Pr4NiCd (F-43m)

The starting structure is Materials Project mp-1209942.

VASP relaxed the atoms and the lattice in PBE, with PBE PAW potentials (Ni_pv, Cd, Pr_3), a 520 eV cutoff, Gaussian smearing of 0.1 eV and 3×3×3 k-points along the computed cell's own vectors. The spins are collinear and spin–orbit coupling is left out, so no moment has an orbital part. An atom's moment is the part within a sphere round it, so the atoms' moments needn't add up to the cell's.

Computing times, on virtual CPUs of a shared Intel Xeon server
Method | k-points | Work | Runs | Total CPU time
PBE (VASP) | 3×3×3 | 1 cell of 24 atoms, relaxed | 4 | 4.1 h
A total includes any relaxation, mostly from another method's geometry, and further runs for band edges, spin states, other properties or references, whose cells and meshes can differ.

The 4f electrons of Pr are frozen in the core, as in Pr³⁺, so no computed moment includes theirs. By Hund's rules the free ion has 3.2 μB, from spin and orbit together, and a crystal's field can lower that. The PBE formation energy is against the pure elements, each relaxed by the same method, and has no fitted corrections. In a test on known compounds, such values lay typically 0.05 eV per atom from measured enthalpies, and over 0.18 in one case of ten. It doesn't show whether the crystal is stable against other compounds.

The crystal is cubic, F-43m (No. 216), with a = 14.050 Å. These and the sites are of the conventional cell, and the computed one has 24 atoms.

Element | Site | Position | Spin moment in PBE, without the 4f electrons of Pr (μB)
Ni | 16e | 0.1424, 0.1424, 0.1424 | 0.00
Cd | 16e | 0.0797, 0.0797, 0.5797 | 0.00
Pr | 16e | 0.1519, 0.1519, 0.3481 | 0.00
Pr | 24f | 0, 0, 0.1915 | 0.00
Pr | 24g | 0.0629, 1/4, 3/4 | 0.00

Property | Method and value
Net spin moment of the 24-atom cell, without the 4f electrons of Pr | PBE gives 0.00 μB
Formation energy | PBE gives −0.238 eV/atom
Volume | PBE gives 28.89 Å³ per atom

In PBE the state given has no atom with a moment of 0.1 μB or more, and no gap or one of under 0.1 eV. Its spins started with sizes of 1.5 μB on Ni. The crystal was first relaxed from a start with parallel spins, and two other patterns of signs were then tried at that geometry. Both ended with much the same moments as the first. An order that wasn't tried may lie lower. The relaxation kept the symmetry of the atoms and their starting spins. Any distortions of under 0.02 Å were then averaged out.

The measured lattice constant a is 13.902 Å (Schappacher et al., 2008), while PBE gives 14.050 Å.